CoPdAgIn (Pmmm)

This crystal was derived from PtPdAgIn (Pmmm) by replacing Pt by Co.

The geometry is from r2SCAN (our DFT code, 500 eV cutoff) under symmetry constraints. Values from the hybrid HSE06 (our DFT code), PBEsol (our DFT code) and the machine-learned potential MACE-MPA-0 follow a separate relaxation.

Computing times, on virtual CPUs of a shared AMD EPYC server
Method | k-points | One run
r2SCAN (our DFT code) | 11×10×10 | 2.1 min on 1 CPU
PBEsol (our DFT code) | 11×10×10 | 84 s on 1 CPU
r2SCAN+SOC (VASP) | 11×10×10 | not given
r2SCAN (our DFT code, second run) | 11×10×10 | 65 s on 1 CPU
rMS-RPBEl (VASP) | 11×10×10 | not given
HSE06 (our DFT code) | 9×8×8 | 46 s on 8 CPUs
MACE-MPA-0 | n/a | under 1 s on 1 CPU
One run is the wall time to compute the 4-atom cell from scratch, at fixed geometry with those k-points, plus any analysis of its bands, orbitals and charges, which differs between methods.

r2SCAN tends to overstate a metal's moments. The Fermi velocity is from interpolated bands, which at times puts it 10 to 20% too low. HSE06 tends to make a metal's bands too wide and its moments too large, so a GGA is often nearer to measurement. The density of states is a broadened average over interpolated bands, and can be 20% or more from the value at the Fermi level itself. Bulk CoPdAgIn was computed with parallel spins. At its relaxed geometry under PBEsol, the lower of two antiparallel starts ends within 15 meV per magnetic atom, so the true order is left open. That test may not hold for r2SCAN, which finds much larger moments.

The crystal is orthorhombic (Pmmm). Its primitive cell in POSCAR format:
CoPdAgIn
1.0
3.8912 0 0
0 4.1515 0
0 0 3.9833
Pd Ag In Co
1 1 1 1
Direct
0 0 0
0.5 0.5 0
0.5 0 0.5
0 0.5 0.5

Property | r2SCAN | HSE06 | PBEsol | MACE-MPA-0
Formation energy (eV/atom) | −0.062 | −0.297 | 0.005 | 0.015
Spin moment per atom (μB) | 0.44 | 0.48 | 0.26 | n/a
Volume per atom (Å³) | 16.09 | 16.51 | 15.26 | 16.25
Bulk modulus (GPa) | n/a | n/a | 147 | 116
Density of states at E_F (states/eV per atom) | 0.38 | 0.30 | 0.94 | n/a
Shear modulus (GPa) | n/a | n/a | 47 | 44
Debye temperature from elasticity (K) | n/a | n/a | 286 | 277
Highest phonon at Γ (cm⁻¹) | 196 | 188 | 212 | 175
Mean Fermi velocity (10⁵ m/s) | 6.1 | n/a | 2.0 | n/a

It has no band gap in r2SCAN. It has none in HSE06 either.

At 0 K, r2SCAN finds no imaginary vibration at the zone centre, though MACE-MPA-0 finds it unstable, with imaginary vibration in a supercell of 32 atoms (down to 27i cm⁻¹).